Relaxed structures: AlB3N3P

In AlB3N3P, every Al atom was replaced by Ga or In. Each began in the structure of AlB3N3P, and the atoms and the lattice relaxed within its symmetry.

AlB3N3P (Pmm2), unstable to distortion according to a learned potential, relaxed in PBE+D3(BJ) (Quantum ESPRESSO):
{"group": "Pmm2", "cell": {"a": 2.793, "b": 6.337, "c": 5.026}, "sites": [["Al", "1a", 0, 0, 0.173], ["B", "1b", 0, 0.5, 0.7827], ["B", "1c", 0.5, 0, 0.6683], ["B", "1d", 0.5, 0.5, 0.3705], ["N", "1a", 0, 0, 0.8093], ["N", "1c", 0.5, 0, 0.385], ["N", "1d", 0.5, 0.5, 0.6575], ["P", "1b", 0, 0.5, 0.1538]]}

GaB3N3P (Pmm2), unstable to distortion according to a learned potential, relaxed in PBE+D3(BJ) (Quantum ESPRESSO):
{"group": "Pmm2", "cell": {"a": 2.805, "b": 6.551, "c": 5.059}, "sites": [["B", "1b", 0, 0.5, 0.7818], ["B", "1c", 0.5, 0, 0.6717], ["B", "1d", 0.5, 0.5, 0.3687], ["Ga", "1a", 0, 0, 0.171], ["N", "1a", 0, 0, 0.8055], ["N", "1c", 0.5, 0, 0.3928], ["N", "1d", 0.5, 0.5, 0.6556], ["P", "1b", 0, 0.5, 0.1528]]}

InB3N3P (Pmm2), unstable to distortion according to a learned potential, relaxed in PBE+D3(BJ) (Quantum ESPRESSO):
{"group": "Pmm2", "cell": {"a": 2.849, "b": 6.469, "c": 5.317}, "sites": [["B", "1b", 0, 0.5, 0.7741], ["B", "1c", 0.5, 0, 0.6779], ["B", "1d", 0.5, 0.5, 0.3655], ["In", "1a", 0, 0, 0.1687], ["N", "1a", 0, 0, 0.7958], ["N", "1c", 0.5, 0, 0.4208], ["N", "1d", 0.5, 0.5, 0.647], ["P", "1b", 0, 0.5, 0.1502]]}
